Relaxed structures: Ag2CuSn2

In Ag2CuSn2, a fraction x of the Sn atoms was replaced by Al. Every composition used one cell of 15 atoms with 6 of these sites, and the atoms and the lattice relaxed.

Ag2CuSn2 (Fmmm), relaxed in rVV10:
{"group": "Fmmm", "cell": {"a": 4.531, "b": 4.558, "c": 20.403}, "sites": [["Ag", "8i", 0, 0, 0.0736], ["Cu", "4b", 0, 0, 0.5], ["Sn", "8i", 0, 0, 0.3236]]}

Ag2CuSn2 (Fmmm), relaxed in r2SCAN+D3(BJ):
{"group": "Fmmm", "cell": {"a": 4.372, "b": 4.374, "c": 20.491}, "sites": [["Ag", "8i", 0, 0, 0.0733], ["Cu", "4b", 0, 0, 0.5], ["Sn", "8i", 0, 0, 0.3239]]}

Ag6Cu3Al2Sn4 (C2/m), unstable to distortion according to a learned potential, relaxed in r2SCAN+D3(BJ):
{"group": "C2/m", "cell": {"a": 12.306, "b": 4.099, "c": 12.319, "beta": 116.0}, "sites": [["Ag", "4i", 0.0724, 0.5, 0.1578], ["Ag", "4i", 0.1024, 0, 0.85], ["Ag", "4i", 0.2341, 0, 0.1553], ["Al", "4i", 0.0274, 0.5, 0.6823], ["Cu", "2a", 0, 0, 0], ["Cu", "4i", 0.1634, 0.5, 0.9987], ["Sn", "4i", 0.1481, 0, 0.6168], ["Sn", "4i", 0.1493, 0, 0.3616]]}

Ag2CuAlSn (Fmm2), unstable to distortion according to a learned potential, relaxed in r2SCAN+D3(BJ):
{"group": "Fmm2", "cell": {"a": 4.063, "b": 12.302, "c": 21.196}, "sites": [["Ag", "4a", 0, 0, 0.5832], ["Ag", "4a", 0, 0, 0.744], ["Ag", "8c", 0, 0.168, 0.0827], ["Ag", "8c", 0, 0.1689, 0.2476], ["Al", "4a", 0, 0, 0.3295], ["Al", "8c", 0, 0.1734, 0.4889], ["Cu", "4a", 0, 0, 0.1651], ["Cu", "8c", 0, 0.1676, 0.6649], ["Sn", "4a", 0, 0, 0.9812], ["Sn", "8c", 0, 0.1546, 0.8645]]}

Ag6Cu3Al5Sn (Fmm2), relaxed in r2SCAN+D3(BJ):
{"group": "Fmm2", "cell": {"a": 4.058, "b": 12.212, "c": 19.207}, "sites": [["Ag", "4a", 0, 0, 0.5719], ["Ag", "4a", 0, 0, 0.753], ["Ag", "8c", 0, 0.1667, 0.0733], ["Ag", "8c", 0, 0.17, 0.257], ["Al", "4a", 0, 0, 0.9754], ["Al", "8c", 0, 0.1696, 0.4744], ["Al", "8c", 0, 0.1744, 0.8669], ["Cu", "4a", 0, 0, 0.1646], ["Cu", "8c", 0, 0.1667, 0.6645], ["Sn", "4a", 0, 0, 0.3632]]}

Ag2CuAl2 (Fmmm), relaxed in rVV10:
{"group": "Fmmm", "cell": {"a": 4.082, "b": 4.094, "c": 19.392}, "sites": [["Ag", "8i", 0, 0, 0.0963], ["Al", "8i", 0, 0, 0.3007], ["Cu", "4b", 0, 0, 0.5]]}
